Crystal record: K2SBr3I3 (R3m)

K2SBr3I3 was derived from K2TeBr3I3 (R3m; itself made from Cs2PtI6 by substitution) by replacing Te by S.

PBEsol: plane-wave DFT (VASP), gave the structure
PET-OMat-S: machine-learned potential, relaxed for itself

Computing times, on virtual CPUs of a shared server
Method | k-points | One run
PBEsol (VASP) | 5×5×5 | 3.2 min on 2 CPUs
PET-OMat-S | n/a | under 1 s on 1 CPU
One run is the wall time to compute the 9-atom cell from scratch, at fixed geometry with those k-points, plus any analysis of its bands, orbitals and charges, which differs between methods.

A machine-learned potential finds that this structure, once disturbed, distorts and gains at least 10 meV per atom. Spin-orbit coupling is left out of the properties listed below, though the crystal holds I. The formation energy's elemental references include the Br2 molecule, the I2 molecule and the S8 molecule.

The crystal is trigonal (R3m). Its primitive cell in extended XYZ format, in Å:
9
Lattice="3.7864 2.1861 6.07 -3.7864 2.1861 6.07 0 -4.3722 6.07" pbc="T T T"
K 0 0 4.545
K 0 0 13.789
Br -1.997 -1.153 10.626
Br 1.997 -1.153 10.626
Br 0 2.305 10.626
S 0 0 18.17
I -1.906 1.1 7.557
I 0 -2.201 7.557
I 1.906 1.1 7.557

S has 3 Br at 2.54 and 3 I at 2.65 Å.

At 0 K, PET-OMat-S finds it unstable, with imaginary vibration at the zone centre (down to 28i cm⁻¹).

Method | Band gap (eV) | Formation energy (eV/atom) | Volume per atom (Å³) | Harmonic-mean hole mass (m_e)
PBEsol | 0.52 | −0.856 | 33.50 | 0.78
PET-OMat-S | n/a | −0.787 | 37.01 | n/a

In PBEsol the gap is indirect; the valence edge is mainly I p and Br p; the conduction edge is mainly S p and Br p.